Relaxed structures: Rh3Pb2S2

In Rh3Pb2S2, one Pb atom in 8 (6-fold site) was replaced by Cd, In or Sb. All runs used one cell of 28 atoms, in which the atoms and the lattice relaxed.

Cd substituting for Pb (6-fold site) in Rh3Pb2S2 (R-3m), 1 in 8, relaxed in r2SCAN:
{"group": "R-3m", "cell": {"a": 11.442, "c": 13.957}, "sites": [["Cd", "3a", 0, 0, 0], ["Pb", "3b", 0, 0, 0.5], ["Pb", "9d", 0, 0.5, 0.5], ["Pb", "9e", 0, 0.5, 0], ["Rh", "18g", 0, 0.25, 0.5], ["Rh", "18h", 0.0836, 0.1672, 0.1689], ["S", "6c", 0, 0, 0.2829], ["S", "18h", 0.0033, 0.5016, 0.7178]]}

Cd substituting for Pb (6-fold site) in Rh3Pb2S2 (R-3m), 1 in 8, relaxed in PBEsol:
{"group": "R-3m", "cell": {"a": 11.351, "c": 13.797}, "sites": [["Cd", "3a", 0, 0, 0], ["Pb", "3b", 0, 0, 0.5], ["Pb", "9d", 0, 0.5, 0.5], ["Pb", "9e", 0, 0.5, 0], ["Rh", "18g", 0, 0.2499, 0.5], ["Rh", "18h", 0.0836, 0.1671, 0.169], ["S", "6c", 0, 0, 0.284], ["S", "18h", 0.0035, 0.5017, 0.7168]]}

In substituting for Pb (6-fold site) in Rh3Pb2S2 (R-3m), 1 in 8, relaxed in r2SCAN:
{"group": "R-3m", "cell": {"a": 11.464, "c": 13.923}, "sites": [["In", "3a", 0, 0, 0], ["Pb", "3b", 0, 0, 0.5], ["Pb", "9d", 0, 0.5, 0.5], ["Pb", "9e", 0, 0.5, 0], ["Rh", "18g", 0, 0.2498, 0.5], ["Rh", "18h", 0.0832, 0.1664, 0.1632], ["S", "6c", 0, 0, 0.2799], ["S", "18h", 0.0005, 0.5003, 0.2836]]}

In substituting for Pb (6-fold site) in Rh3Pb2S2 (R-3m), 1 in 8, relaxed in PBEsol:
{"group": "R-3m", "cell": {"a": 11.37, "c": 13.767}, "sites": [["In", "3a", 0, 0, 0], ["Pb", "3b", 0, 0, 0.5], ["Pb", "9d", 0, 0.5, 0.5], ["Pb", "9e", 0, 0.5, 0], ["Rh", "18g", 0, 0.2501, 0.5], ["Rh", "18h", 0.0832, 0.1664, 0.1641], ["S", "6c", 0, 0, 0.2815], ["S", "18h", 0.0001, 0.5, 0.2844]]}

Sb substituting for Pb (6-fold site) in Rh3Pb2S2 (R-3m), 1 in 8, relaxed in r2SCAN:
{"group": "R-3m", "cell": {"a": 11.563, "c": 13.729}, "sites": [["Pb", "3b", 0, 0, 0.5], ["Pb", "9d", 0, 0.5, 0.5], ["Pb", "9e", 0, 0.5, 0], ["Rh", "18g", 0, 0.25, 0.5], ["Rh", "18h", 0.0828, 0.1656, 0.1562], ["S", "6c", 0, 0, 0.2775], ["S", "18h", 0.0059, 0.5029, 0.285], ["Sb", "3a", 0, 0, 0]]}

Sb substituting for Pb (6-fold site) in Rh3Pb2S2 (R-3m), 1 in 8, relaxed in PBEsol:
{"group": "R-3m", "cell": {"a": 11.448, "c": 13.616}, "sites": [["Pb", "3b", 0, 0, 0.5], ["Pb", "9d", 0, 0.5, 0.5], ["Pb", "9e", 0, 0.5, 0], ["Rh", "18g", 0, 0.2502, 0.5], ["Rh", "18h", 0.0828, 0.1656, 0.1577], ["S", "6c", 0, 0, 0.2792], ["S", "18h", 0.0052, 0.5026, 0.2858], ["Sb", "3a", 0, 0, 0]]}
